Magnetic moments of YFeNi3B (P6/mmm)

The starting structure is that of YFeCo3B (P6/mmm), with Co replaced by Ni.

Method
VASP relaxed the atoms and the lattice in PBE, with PBE PAW potentials (B, Fe_pv, Ni_pv, Y_sv), a 520 eV cutoff, Gaussian smearing of 0.1 eV and 6×6×2 k-points along the computed cell's own vectors. The spins are collinear and spin–orbit coupling is left out, so no moment has an orbital part. An atom's moment is the part within a sphere round it, so the atoms' moments needn't add up to the cell's. In a test, such moments on V to Ni lay typically 0.2 to 0.4 μB from measured ordered moments. In a test, a search of spin orders like the one below ended with antiparallel spins for three in four known antiferromagnets, and with parallel ones for seven in eight ferromagnets.

Computing times, on virtual CPUs of a shared Intel Xeon server
Method | k-points | Work | Runs | Total CPU time
PBE (VASP) | 6×6×2 | 1 cell of 24 atoms, relaxed | 8 | 7.7 h
A total includes any relaxation, mostly from another method's geometry, and further runs for band edges, spin states, other properties or references, whose cells and meshes can differ.

The PBE formation energy is against the pure elements, each relaxed by the same method, and has no fitted corrections. In a test on known compounds, such values lay typically 0.05 eV per atom from measured enthalpies, and over 0.18 in one case of ten. It doesn't show whether the crystal is stable against other compounds.

Structure
The crystal is hexagonal (P6/mmm). Its 24-atom cell in JSON:
{"lattice_angstrom": [[5.0047, 0.0, 0.0], [-2.5024, 4.3342, 0.0], [0.0, 0.0, 13.9605]], "species": ["B", "B", "B", "B", "Fe", "Fe", "Fe", "Fe", "Ni", "Ni", "Ni", "Ni", "Ni", "Ni", "Ni", "Ni", "Ni", "Ni", "Ni", "Ni", "Y", "Y", "Y", "Y"], "fractional": [[0.6667, 0.3333, 0.25], [0.3333, 0.6667, 0.25], [0.6667, 0.3333, 0.75], [0.3333, 0.6667, 0.75], [0.6667, 0.3333, 0.0], [0.3333, 0.6667, 0.0], [0.6667, 0.3333, 0.5], [0.3333, 0.6667, 0.5], [0.5, 0.5, 0.3538], [0.5, 0.0, 0.3538], [0.0, 0.5, 0.3538], [0.5, 0.5, 0.1462], [0.5, 0.0, 0.1462], [0.0, 0.5, 0.1462], [0.5, 0.5, 0.8538], [0.5, 0.0, 0.8538], [0.0, 0.5, 0.8538], [0.5, 0.5, 0.6462], [0.5, 0.0, 0.6462], [0.0, 0.5, 0.6462], [0.0, 0.0, 0.0], [0.0, 0.0, 0.25], [0.0, 0.0, 0.5], [0.0, 0.0, 0.75]]}

Spin moments in μB, in the same order of atoms:
PBE: 0.00 0.00 0.00 0.00 2.57 2.57 −2.57 −2.57 −0.21 −0.21 −0.21 0.21 0.21 0.21 0.21 0.21 0.21 −0.21 −0.21 −0.21 −0.16 0.00 0.16 0.00

Results
Property | Method and value
Net spin moment of the 24-atom cell | PBE gives 0.00 μB
Formation energy | PBE gives −0.394 eV/atom
Volume | PBE gives 12.62 Å³ per atom

In PBE the state given has antiparallel spins that cancel, and no gap or one of under 0.1 eV. Its spins started with sizes of 3 μB on Fe. The cell was doubled to hold this order. The crystal was first relaxed from a start with parallel spins, and two other patterns of signs were then tried at that geometry. The lower lay 29 meV per atom of Fe below the first state, so it was relaxed in its turn and is the one given. The first had parallel spins, with a net moment of 10.22 μB for this cell. An order that wasn't tried may lie lower. The relaxation kept the symmetry of the atoms and their starting spins. Any distortions of under 0.02 Å were then averaged out.